Relaxed structures: Ge7Si

In Ge7Si, every Si atom was replaced by C or Sn. Each began in the structure of Ge7Si, and the atoms and the lattice relaxed within its symmetry.

Ge7Si (Cm), relaxed in PBEsol:
{"group": "Cm", "cell": {"a": 13.226, "b": 3.988, "c": 6.907, "beta": 100.03}, "sites": [["Ge", "2a", 0.0006, 0, 0.9955], ["Ge", "2a", 0.0017, 0.5, 0.5054], ["Ge", "2a", 0.0625, 0.5, 0.1876], ["Ge", "2a", 0.2468, 0, 0.7491], ["Ge", "2a", 0.2509, 0.5, 0.2501], ["Ge", "2a", 0.312, 0.5, 0.9357], ["Ge", "2a", 0.313, 0, 0.4392], ["Si", "2a", 0.0624, 0, 0.6874]]}
